Monoclinic Ba4PIBr4 from first principles

Ba4PIBr4 was derived from Ba4PI5 (C2/m) by replacing 80% of the I by Br in an ordered pattern.

How was it computed?
r2SCAN: meta-GGA DFT (our DFT code), gave the structure
HSE06: hybrid DFT (our DFT code), at the r2SCAN geometry
PBEsol: plane-wave DFT (our DFT code), relaxed for itself

Computing times, on virtual CPUs of a shared Intel Xeon server
Method | k-points | One run
r2SCAN (our DFT code) | 5×3×5 | 4 min on 2 CPUs
PBEsol (our DFT code) | 5×3×5 | 4 min on 1 CPU
r2SCAN0 (VASP) | 3×2×3 | not given
HSE06 (our DFT code) | 3×2×3 | 2.7 min on 2 CPUs
One run is the wall time to compute the 10-atom cell from scratch, at fixed geometry with those k-points, plus any analysis of its bands, orbitals and charges, which differs between methods.

Spin-orbit coupling is left out of the properties listed below, though the crystal holds I. The formation energy's elemental references include the Br2 molecule, the I2 molecule and orthorhombic P.

Where are the atoms?
The crystal is monoclinic (Cm). Its primitive cell in POSCAR format:
Ba4PIBr4
1.0
0 4.8711 0
-2.8557 0 8.4571
10.2366 -2.4356 -0.3966
P Br I Ba
1 4 1 4
Direct
0.9987 0.0012 0.9973
0.0052 0.507 0.0104
0.3261 0.0861 0.6522
0.6752 0.9202 0.3504
0.6627 0.399 0.3254
0.3283 0.5641 0.6565
0.1724 0.1694 0.3449
0.8289 0.8444 0.6577
0.5075 0.7689 0.015
0.495 0.2396 0.9901

What is known of its stability?
At 0 K, r2SCAN finds a vibration that is very soft or unstable.

What does the calculation predict?
Property | r2SCAN | HSE06 | PBEsol
Band gap (eV) | 1.92 | 2.38 | 1.52
Formation energy (eV/atom) | −2.260 | n/a | −2.010
Volume per atom (Å³) | 41.62 | n/a | 39.51
Bulk modulus (GPa) | n/a | n/a | 16
Harmonic-mean electron mass (m_e) | 0.546 | n/a | 0.509

In r2SCAN the gap is indirect; the valence edge is mainly P p; the conduction edge is mainly Ba d. r2SCAN0 typically makes a semiconductor's gap 0.7 eV too wide. The hybrid r2SCAN0 in the program VASP disagrees on the band gap, giving 3.25 eV.